Mo2NbN3 (I4/mmm)

Mo2NbN3 was built from Hf2ZrN3 (I4/mmm; itself made from HfN by substitution) by replacing Zr by Nb, then replacing Hf by Mo.

Structure relaxed by PBEsol in a DFT program. Relaxed separately: the machine-learned potential MACE-MPA-0.

Computing times, on virtual CPUs of a shared Intel Xeon (Granite Rapids) server
Method | k-points | One run
PBEsol | 11×11×11 | 34 s on 1 CPU
HSEsol | 6×6×6 | 3.2 min on 1 CPU
MACE-MPA-0 | n/a | under 1 s on 1 CPU
One run is the wall time to compute the 6-atom cell from scratch, at fixed geometry with those k-points, plus any analysis of its bands, orbitals and charges, which differs between methods.

A machine-learned potential finds that this structure, once disturbed, distorts and gains at least 158 meV per atom. The density of states is a broadened average over interpolated bands, and can be 20% or more from the value at the Fermi level itself.

The crystal is tetragonal (I4/mmm). Its primitive cell in POSCAR format:
Mo2NbN3
1.0
0 -2.9414 0
-2.9414 0 0
1.4707 -1.4707 -7.1239
N Nb Mo
3 1 2
Direct
0.5 0.5 0
0.8082 0.1918 0.3837
0.1918 0.8082 0.6163
0 0 0
0.6554 0.3446 0.6892
0.3446 0.6554 0.3108

Property | PBEsol | MACE-MPA-0
Formation energy (eV/atom) | −0.557 | −0.401
Volume per atom (Å³) | 10.27 | 10.69
Bulk modulus (GPa) | 330 | n/a
Density of states at E_F (states/eV per atom) | 0.51 | n/a
Shear modulus (GPa) | 137 | n/a
Debye temperature from elasticity (K) | 604 | n/a
Highest phonon at Γ (cm⁻¹) | 594 | 524

It has no band gap in PBEsol, and the states at the Fermi level are mainly Mo d.

At 0 K, PBEsol finds it unstable, with imaginary vibration at the zone centre (down to 74i cm⁻¹).